Relaxed structures: La2AuIn8

In La2AuIn8, one Au atom in 4 was replaced by Pd or Pt. All runs used one cell of 44 atoms, in which the atoms and the lattice relaxed.

La2AuIn8 (P4/mmm), relaxed in r2SCAN:
{"group": "P4/mmm", "cell": {"a": 4.823, "c": 12.367}, "sites": [["Au", "1a", 0, 0, 0], ["In", "2e", 0, 0.5, 0.5], ["In", "2h", 0.5, 0.5, 0.3064], ["In", "4i", 0, 0.5, 0.1257], ["La", "2g", 0, 0, 0.3084]]}

La2AuIn8 (P4/mmm), relaxed in r2SCAN+SOC:
{"group": "P4/mmm", "cell": {"a": 4.817, "c": 12.365}, "sites": [["Au", "1a", 0, 0, 0], ["In", "2e", 0, 0.5, 0.5], ["In", "2h", 0.5, 0.5, 0.3063], ["In", "4i", 0, 0.5, 0.1254], ["La", "2g", 0, 0, 0.3083]]}

La2AuIn8 (P4/mmm), relaxed in HSEsol:
{"group": "P4/mmm", "cell": {"a": 4.77, "c": 12.186}, "sites": [["Au", "1a", 0, 0, 0], ["In", "2e", 0, 0.5, 0.5], ["In", "2h", 0.5, 0.5, 0.3067], ["In", "4i", 0, 0.5, 0.1261], ["La", "2g", 0, 0, 0.3086]]}

Pd substituting for Au in La2AuIn8 (P4/mmm), 1 in 4, relaxed in r2SCAN:
{"group": "I4/mmm", "cell": {"a": 9.61, "c": 24.755}, "sites": [["Au", "2b", 0, 0, 0.5], ["Au", "4c", 0, 0.5, 0], ["In", "16m", 0.2496, 0.2496, 0.1528], ["In", "16n", 0, 0.2449, 0.0617], ["In", "16n", 0, 0.2506, 0.4374], ["In", "16n", 0, 0.2509, 0.2504], ["La", "4e", 0, 0, 0.1553], ["La", "4e", 0, 0, 0.3459], ["La", "8g", 0, 0.5, 0.1534], ["Pd", "2a", 0, 0, 0]]}

Pd substituting for Au in La2AuIn8 (P4/mmm), 1 in 4, relaxed in PBEsol:
{"group": "I4/mmm", "cell": {"a": 9.507, "c": 24.452}, "sites": [["Au", "2b", 0, 0, 0.5], ["Au", "4c", 0, 0.5, 0], ["In", "16m", 0.2496, 0.2496, 0.1539], ["In", "16n", 0, 0.245, 0.0623], ["In", "16n", 0, 0.2505, 0.4367], ["In", "16n", 0, 0.2508, 0.2503], ["La", "4e", 0, 0, 0.1553], ["La", "4e", 0, 0, 0.3458], ["La", "8g", 0, 0.5, 0.1534], ["Pd", "2a", 0, 0, 0]]}

Pd substituting for Au in La2AuIn8 (P4/mmm), 1 in 4, relaxed in r2SCAN+SOC:
{"group": "I4/mmm", "cell": {"a": 9.602, "c": 24.735}, "sites": [["Au", "2b", 0, 0, 0.5], ["Au", "4c", 0, 0.5, 0], ["In", "16m", 0.2496, 0.2496, 0.1528], ["In", "16n", 0, 0.2451, 0.0617], ["In", "16n", 0, 0.2506, 0.4375], ["In", "16n", 0, 0.2509, 0.2504], ["La", "4e", 0, 0, 0.1552], ["La", "4e", 0, 0, 0.346], ["La", "8g", 0, 0.5, 0.1533], ["Pd", "2a", 0, 0, 0]]}

Pd substituting for Au in La2AuIn8 (P4/mmm), 1 in 4, relaxed in HSE06:
{"group": "I4/mmm", "cell": {"a": 9.615, "c": 24.723}, "sites": [["Au", "2b", 0, 0, 0.5], ["Au", "4c", 0, 0.5, 0], ["In", "16m", 0.2496, 0.2496, 0.1532], ["In", "16n", 0, 0.2447, 0.0619], ["In", "16n", 0, 0.2506, 0.4372], ["In", "16n", 0, 0.2508, 0.2504], ["La", "4e", 0, 0, 0.1554], ["La", "4e", 0, 0, 0.3459], ["La", "8g", 0, 0.5, 0.1534], ["Pd", "2a", 0, 0, 0]]}

Pt substituting for Au in La2AuIn8 (P4/mmm), 1 in 4, relaxed in r2SCAN:
{"group": "I4/mmm", "cell": {"a": 9.607, "c": 24.757}, "sites": [["Au", "2b", 0, 0, 0.5], ["Au", "4c", 0, 0.5, 0], ["In", "16m", 0.2494, 0.2494, 0.1529], ["In", "16n", 0, 0.2453, 0.0619], ["In", "16n", 0, 0.2502, 0.4374], ["In", "16n", 0, 0.2511, 0.2505], ["La", "4e", 0, 0, 0.1555], ["La", "4e", 0, 0, 0.3461], ["La", "8g", 0, 0.5, 0.1531], ["Pt", "2a", 0, 0, 0]]}

Pt substituting for Au in La2AuIn8 (P4/mmm), 1 in 4, relaxed in PBEsol:
{"group": "I4/mmm", "cell": {"a": 9.506, "c": 24.449}, "sites": [["Au", "2b", 0, 0, 0.5], ["Au", "4c", 0, 0.5, 0], ["In", "16m", 0.2494, 0.2494, 0.154], ["In", "16n", 0, 0.2457, 0.0625], ["In", "16n", 0, 0.2502, 0.4368], ["In", "16n", 0, 0.251, 0.2504], ["La", "4e", 0, 0, 0.1554], ["La", "4e", 0, 0, 0.3459], ["La", "8g", 0, 0.5, 0.1532], ["Pt", "2a", 0, 0, 0]]}

Pt substituting for Au in La2AuIn8 (P4/mmm), 1 in 4, relaxed in r2SCAN+SOC:
{"group": "I4/mmm", "cell": {"a": 9.598, "c": 24.737}, "sites": [["Au", "2b", 0, 0, 0.5], ["Au", "4c", 0, 0.5, 0], ["In", "16m", 0.2495, 0.2495, 0.1529], ["In", "16n", 0, 0.2455, 0.0618], ["In", "16n", 0, 0.2502, 0.4375], ["In", "16n", 0, 0.2511, 0.2505], ["La", "4e", 0, 0, 0.1554], ["La", "4e", 0, 0, 0.3461], ["La", "8g", 0, 0.5, 0.153], ["Pt", "2a", 0, 0, 0]]}

Pt substituting for Au in La2AuIn8 (P4/mmm), 1 in 4, relaxed in HSE06:
{"group": "I4/mmm", "cell": {"a": 9.61, "c": 24.722}, "sites": [["Au", "2b", 0, 0, 0.5], ["Au", "4c", 0, 0.5, 0], ["In", "16m", 0.2494, 0.2494, 0.1532], ["In", "16n", 0, 0.2451, 0.062], ["In", "16n", 0, 0.2503, 0.4373], ["In", "16n", 0, 0.2511, 0.2505], ["La", "4e", 0, 0, 0.1556], ["La", "4e", 0, 0, 0.3461], ["La", "8g", 0, 0.5, 0.1531], ["Pt", "2a", 0, 0, 0]]}

Pt substituting for Au in La2AuIn8 (P4/mmm), 1 in 4, relaxed in HSEsol:
{"group": "I4/mmm", "cell": {"a": 9.489, "c": 24.434}, "sites": [["Au", "2b", 0, 0, 0.5], ["Au", "4c", 0, 0.5, 0], ["In", "16m", 0.2495, 0.2495, 0.1533], ["In", "16n", 0, 0.2455, 0.0621], ["In", "16n", 0, 0.2502, 0.4372], ["In", "16n", 0, 0.251, 0.2505], ["La", "4e", 0, 0, 0.1555], ["La", "4e", 0, 0, 0.3459], ["La", "8g", 0, 0.5, 0.1533], ["Pt", "2a", 0, 0, 0]]}
